Orthorhombic TbNi2O4 from first principles

The starting structure is that of CaMn2O4 (Pbcm), with Ca replaced by Tb, and Mn replaced by Ni.

VASP relaxed the atoms and the lattice in PBE+U, with PBE PAW potentials (O, Ni_pv, Tb_3), a 520 eV cutoff, Gaussian smearing of 0.05 eV, U = 6.2 eV on Ni d and 7×2×3 k-points along the computed cell's own vectors. r2SCAN was run once at that geometry, with no U, from the same starting spins. The spins are collinear and spin–orbit coupling is left out, so no moment has an orbital part. An atom's moment is the part within a sphere round it, so the atoms' moments needn't add up to the cell's. In a test, such moments on V to Ni lay typically 0.2 to 0.4 μB from measured ordered moments. In a test, a search of spin orders like the one below ended with antiparallel spins for three in four known antiferromagnets, and with parallel ones for seven in eight ferromagnets.

Computing times, on virtual CPUs of a shared Intel Xeon server
Method | k-points | Work | Runs | Total CPU time
PBE+U (VASP) | 7×2×3 | 1 cell of 28 atoms, relaxed | 14 | 11 h
r2SCAN (VASP) | 7×2×3 | 1 cell of 28 atoms, fixed geometry | 1 | 70 min
A total includes any relaxation, mostly from another method's geometry, and further runs for band edges, spin states, other properties or references, whose cells and meshes can differ.

The 4f electrons of Tb are frozen in the core, as in Tb³⁺, so no computed moment includes theirs. By Hund's rules the free ion has 9 μB, from spin and orbit together, and a crystal's field can lower that. In a metal, r2SCAN tends to overstate moments. The PBE+U formation energy is against the pure elements, each relaxed by the same method but with no U on Ni. It includes the fitted corrections of Wang et al. (2021) that the Materials Project uses: −0.687 eV for each O and −2.541 eV for each Ni. In a test on known compounds, such values lay typically 0.05 eV per atom from measured enthalpies, and over 0.18 in one case of ten. It doesn't show whether the crystal is stable against other compounds.

The crystal is orthorhombic (Cmcm). Its 28-atom cell in JSON:
{"lattice_angstrom": [[3.1395, 0.0, 0.0], [0.0, 9.8016, 0.0], [0.0, 0.0, 9.7486]], "species": ["O", "O", "O", "O", "O", "O", "O", "O", "O", "O", "O", "O", "O", "O", "O", "O", "Ni", "Ni", "Ni", "Ni", "Ni", "Ni", "Ni", "Ni", "Tb", "Tb", "Tb", "Tb"], "fractional": [[0.25, 0.75, 0.0], [0.25, 0.75, 0.5], [0.75, 0.25, 0.0], [0.75, 0.25, 0.5], [0.75, 0.8041, 0.25], [0.25, 0.3041, 0.25], [0.25, 0.1959, 0.75], [0.75, 0.6959, 0.75], [0.25, 0.4746, 0.8879], [0.75, 0.5254, 0.1121], [0.75, 0.9746, 0.8879], [0.75, 0.9746, 0.6121], [0.25, 0.0254, 0.1121], [0.25, 0.4746, 0.6121], [0.25, 0.0254, 0.3879], [0.75, 0.5254, 0.3879], [0.75, 0.8853, 0.067], [0.25, 0.3853, 0.433], [0.75, 0.6147, 0.933], [0.25, 0.1147, 0.567], [0.75, 0.6147, 0.567], [0.25, 0.3853, 0.067], [0.75, 0.8853, 0.433], [0.25, 0.1147, 0.933], [0.25, 0.86, 0.75], [0.25, 0.64, 0.25], [0.75, 0.36, 0.75], [0.75, 0.14, 0.25]]}

Spin moments in μB, without the 4f electrons of Tb, in the same order of atoms:
PBE+U: −0.08 −0.08 −0.08 −0.08 −0.08 −0.08 −0.08 −0.08 −0.04 −0.04 −0.04 −0.04 −0.04 −0.04 −0.04 −0.04 1.62 1.62 1.62 1.62 1.62 1.62 1.62 1.62 0.04 0.04 0.04 0.04
r2SCAN: 0.04 0.04 0.04 0.04 −0.03 −0.03 −0.03 −0.03 0.10 0.10 0.10 0.10 0.10 0.10 0.10 0.10 1.36 1.36 1.36 1.36 1.36 1.36 1.36 1.36 0.04 0.04 0.04 0.04

Net spin moment of the 28-atom cell, without the 4f electrons of Tb: PBE+U gives 12.00 μB, r2SCAN gives 12.00 μB
Formation energy: PBE+U gives −2.093 eV/atom
Volume: PBE+U gives 10.71 Å³ per atom

In PBE+U the state given has parallel spins, and no gap or one of under 0.1 eV. Its spins started with sizes of 3 μB on Ni. The crystal was first relaxed from a start with parallel spins, and two other patterns of signs were then tried at that geometry. The first state is the one given. The nearest other had antiparallel spins that cancel, and lay 36 meV per atom of Ni above it. An order that wasn't tried may lie lower. The relaxation kept the symmetry of the atoms and their starting spins. Any distortions of under 0.02 Å were then averaged out. The crystal started in the space group Pbcm and ended in Cmcm.